Relaxed structures: TaW3S8

In TaW3S8, one W atom in 6 (site 3 of 3) was replaced by Nb, In or Bi. All runs used one cell of 24 atoms, in which the atoms and the lattice relaxed.

TaW3S8 (Pmm2), relaxed in rev-vdW-DF2 (Quantum ESPRESSO):
{"group": "Pmm2", "cell": {"a": 3.211, "b": 12.249, "c": 5.566}, "sites": [["S", "2g", 0, 0.1278, 0.3295], ["S", "2g", 0, 0.3725, 0.6667], ["S", "2h", 0.5, 0.1298, 0.8369], ["S", "2h", 0.5, 0.3725, 0.1666], ["Ta", "1a", 0, 0, 0.6694], ["W", "1b", 0, 0.5, 0.3333], ["W", "1c", 0.5, 0, 0.1647], ["W", "1d", 0.5, 0.5, 0.8333]]}

Nb substituting for W (site 3 of 3) in TaW3S8 (Pmm2), 1 in 6, relaxed in r2SCAN+D3(BJ) (VASP):
{"group": "Amm2", "cell": {"a": 12.202, "b": 6.47, "c": 11.216}, "sites": [["Nb", "2b", 0.5, 0, 0.3332], ["S", "4c", 0.126, 0, 0.3356], ["S", "4c", 0.126, 0, 0.8356], ["S", "4c", 0.3735, 0, 0.1638], ["S", "4c", 0.3754, 0, 0.6666], ["S", "8f", 0.1284, 0.25, 0.5816], ["S", "8f", 0.3734, 0.2459, 0.9179], ["Ta", "2a", 0, 0, 0.1647], ["Ta", "2a", 0, 0, 0.6647], ["W", "2b", 0.5, 0, 0.8341], ["W", "4d", 0, 0.25, 0.4183], ["W", "4e", 0.5, 0.2485, 0.0828]]}

Nb substituting for W (site 3 of 3) in TaW3S8 (Pmm2), 1 in 6, relaxed in rev-vdW-DF2 (Quantum ESPRESSO):
{"group": "Amm2", "cell": {"a": 12.2, "b": 6.466, "c": 11.211}, "sites": [["Nb", "2b", 0.5, 0, 0.3331], ["S", "4c", 0.1278, 0, 0.3355], ["S", "4c", 0.1278, 0, 0.8355], ["S", "4c", 0.3718, 0, 0.164], ["S", "4c", 0.3738, 0, 0.6666], ["S", "8f", 0.1297, 0.25, 0.0816], ["S", "8f", 0.3718, 0.2461, 0.9178], ["Ta", "2a", 0, 0, 0.1654], ["Ta", "2a", 0, 0, 0.6653], ["W", "2b", 0.5, 0, 0.8341], ["W", "4d", 0, 0.2499, 0.4178], ["W", "4e", 0.5, 0.2485, 0.0828]]}

In substituting for W (site 3 of 3) in TaW3S8 (Pmm2), 1 in 6, relaxed in r2SCAN+D3(BJ) (VASP):
{"group": "Amm2", "cell": {"a": 12.19, "b": 6.562, "c": 11.385}, "sites": [["In", "2b", 0.5, 0, 0.3334], ["S", "4c", 0.1247, 0, 0.8353], ["S", "4c", 0.125, 0, 0.3352], ["S", "4c", 0.3705, 0, 0.1568], ["S", "4c", 0.3775, 0, 0.6671], ["S", "8f", 0.1271, 0.2498, 0.5811], ["S", "8f", 0.3705, 0.2351, 0.9219], ["Ta", "2a", 0, 0, 0.1647], ["Ta", "2a", 0, 0, 0.6643], ["W", "2b", 0.5, 0, 0.838], ["W", "4d", 0, 0.25, 0.4178], ["W", "4e", 0.5, 0.2435, 0.0814]]}

In substituting for W (site 3 of 3) in TaW3S8 (Pmm2), 1 in 6, relaxed in rev-vdW-DF2 (Quantum ESPRESSO):
{"group": "Amm2", "cell": {"a": 12.163, "b": 6.562, "c": 11.385}, "sites": [["In", "2b", 0.5, 0, 0.3333], ["S", "4c", 0.1265, 0, 0.8353], ["S", "4c", 0.1268, 0, 0.3352], ["S", "4c", 0.3687, 0, 0.1566], ["S", "4c", 0.3755, 0, 0.667], ["S", "8f", 0.1285, 0.2498, 0.5812], ["S", "8f", 0.3686, 0.2347, 0.922], ["Ta", "2a", 0, 0, 0.1652], ["Ta", "2a", 0, 0, 0.6649], ["W", "2b", 0.5, 0, 0.8372], ["W", "4d", 0, 0.2498, 0.4175], ["W", "4e", 0.5, 0.2446, 0.0817]]}

Bi substituting for W (site 3 of 3) in TaW3S8 (Pmm2), 1 in 6, relaxed in r2SCAN+D3(BJ) (VASP):
{"group": "Amm2", "cell": {"a": 12.129, "b": 6.624, "c": 11.491}, "sites": [["Bi", "2b", 0.5, 0, 0.3338], ["S", "4c", 0.1245, 0, 0.8353], ["S", "4c", 0.1249, 0, 0.3352], ["S", "4c", 0.369, 0, 0.1513], ["S", "4c", 0.3776, 0, 0.667], ["S", "8f", 0.1267, 0.2497, 0.581], ["S", "8f", 0.3689, 0.2263, 0.9249], ["Ta", "2a", 0, 0, 0.1649], ["Ta", "2a", 0, 0, 0.6645], ["W", "2b", 0.5, 0, 0.838], ["W", "4d", 0, 0.2497, 0.4176], ["W", "4e", 0.5, 0.2429, 0.0813]]}

Bi substituting for W (site 3 of 3) in TaW3S8 (Pmm2), 1 in 6, relaxed in rev-vdW-DF2 (Quantum ESPRESSO):
{"group": "Amm2", "cell": {"a": 12.101, "b": 6.627, "c": 11.496}, "sites": [["Bi", "2b", 0.5, 0, 0.3338], ["S", "4c", 0.1261, 0, 0.8352], ["S", "4c", 0.1267, 0, 0.3351], ["S", "4c", 0.3668, 0, 0.1507], ["S", "4c", 0.3761, 0, 0.667], ["S", "8f", 0.1281, 0.2497, 0.581], ["S", "8f", 0.3666, 0.2253, 0.9252], ["Ta", "2a", 0, 0, 0.1654], ["Ta", "2a", 0, 0, 0.665], ["W", "2b", 0.5, 0, 0.8379], ["W", "4d", 0, 0.2495, 0.4173], ["W", "4e", 0.5, 0.2432, 0.0814]]}
